Relaxed structures: PbGe7

One point defect at a time was put into PbGe7: Pb-on-Ge antisite (site 4 of 5); Li interstitial. The perfect cell has 32 atoms. Its lattice was held, and the atoms relaxed.

A neutral Pb-on-Ge antisite (site 4 of 5) in PbGe7 (Pmm2), 32-atom cell, relaxed in r2SCAN:
{"group": "Fmm2", "cell": {"a": 16.449, "b": 16.525, "c": 11.715}, "sites": [["Ge", "4a", 0, 0, 0.0205], ["Ge", "8b", 0.25, 0.25, 0.4948], ["Ge", "8c", 0, 0.1289, 0.1247], ["Ge", "8c", 0, 0.1404, 0.6327], ["Ge", "8c", 0, 0.247, 0.994], ["Ge", "8d", 0.2484, 0, 0.0187], ["Ge", "16e", 0.1259, 0.2492, 0.3758], ["Ge", "16e", 0.126, 0.1354, 0.2419], ["Ge", "16e", 0.1261, 0.1358, 0.7463], ["Ge", "16e", 0.2495, 0.1308, 0.6235], ["Pb", "4a", 0, 0, 0.5211], ["Pb", "8d", 0.1233, 0, 0.874], ["Pb", "8d", 0.1322, 0, 0.3653]]}

A neutral Pb-on-Ge antisite (site 4 of 5) in PbGe7 (Pmm2), 32-atom cell, relaxed in PBEsol:
{"group": "Fmm2", "cell": {"a": 16.381, "b": 16.548, "c": 11.741}, "sites": [["Ge", "4a", 0, 0, 0.0208], ["Ge", "8b", 0.25, 0.25, 0.4952], ["Ge", "8c", 0, 0.1291, 0.1244], ["Ge", "8c", 0, 0.1407, 0.6326], ["Ge", "8c", 0, 0.2469, 0.9939], ["Ge", "8d", 0.2486, 0, 0.0189], ["Ge", "16e", 0.1259, 0.1356, 0.2419], ["Ge", "16e", 0.126, 0.2492, 0.376], ["Ge", "16e", 0.1262, 0.1358, 0.7466], ["Ge", "16e", 0.2495, 0.1308, 0.6233], ["Pb", "4a", 0, 0, 0.5219], ["Pb", "8d", 0.1234, 0, 0.8735], ["Pb", "8d", 0.1321, 0, 0.3645]]}

A neutral Li interstitial in PbGe7 (Pmm2), 32-atom cell, relaxed in r2SCAN:
33
Lattice="8.2245 0 5.8576 -8.2245 0 5.8576 0 -8.2625 -5.8576" pbc="T T T"
Ge -0.049 -6.343 -4.297
Ge -2.091 -6.288 -2.904
Ge 2.056 -6.293 -2.918
Ge 0.003 -8.249 0.008
Ge 4.109 -8.249 0.008
Pb -4.055 -4.086 0
Pb 0.005 -4.123 0.006
Pb 4.107 -4.123 0.006
Ge -0.007 -0.012 0.012
Ge 0.004 -6.34 1.531
Ge 4.108 -6.34 1.531
Ge 0.001 -1.914 1.545
Ge -4.063 -6.343 1.56
Ge 2.056 -6.294 2.921
Ge -2.053 -1.964 2.932
Ge 2.056 -1.963 2.93
Ge -2.021 -6.288 2.953
Ge -2.085 -4.122 4.145
Ge 6.197 -4.122 4.145
Ge -6.168 -4.147 4.169
Ge 2.056 -4.112 4.166
Ge -6.168 -0.081 4.416
Ge -2.052 -0.002 4.468
Ge 2.056 -0.004 4.465
Ge 6.164 -0.002 4.468
Li 2.056 -6.177 5.847
Pb -0.057 -4.086 5.858
Ge -4.105 -0.012 5.87
Ge -4.114 -1.914 7.402
Ge -0.011 -1.886 7.396
Ge 4.123 -1.886 7.396
Ge 2.056 -2.032 8.749
Ge -2.059 -1.964 8.789

A neutral Li interstitial in PbGe7 (Pmm2), 32-atom cell, relaxed in PBEsol:
33
Lattice="8.1906 0 5.8704 -8.1906 0 5.8704 0 -8.2738 -5.8704" pbc="T T T"
Ge -0.054 -6.35 -4.307
Ge -2.087 -6.298 -2.903
Ge 2.048 -6.303 -2.929
Ge 0.005 -8.258 0.007
Ge 4.091 -8.258 0.007
Pb -4.037 -4.094 0.006
Pb 0.004 -4.127 0.013
Pb 4.091 -4.127 0.013
Ge -0.002 -0.009 0.012
Ge 0.006 -6.347 1.532
Ge 4.09 -6.347 1.532
Ge 0.002 -1.915 1.546
Ge -4.042 -6.35 1.564
Ge 2.048 -6.303 2.935
Ge -2.044 -1.964 2.94
Ge 2.048 -1.966 2.94
Ge -2.008 -6.298 2.967
Ge -2.078 -4.126 4.15
Ge 6.174 -4.126 4.15
Ge -6.143 -4.159 4.176
Ge 2.048 -4.117 4.175
Ge -6.143 -0.086 4.417
Ge -2.045 -0.003 4.477
Ge 2.048 -0.003 4.468
Ge 6.14 -0.003 4.477
Li 2.048 -6.189 5.853
Pb -0.059 -4.094 5.877
Ge -4.094 -0.009 5.882
Ge -4.098 -1.915 7.416
Ge -0.012 -1.888 7.408
Ge 4.108 -1.888 7.408
Ge -2.051 -1.964 8.811
Ge 2.048 -2.044 8.767
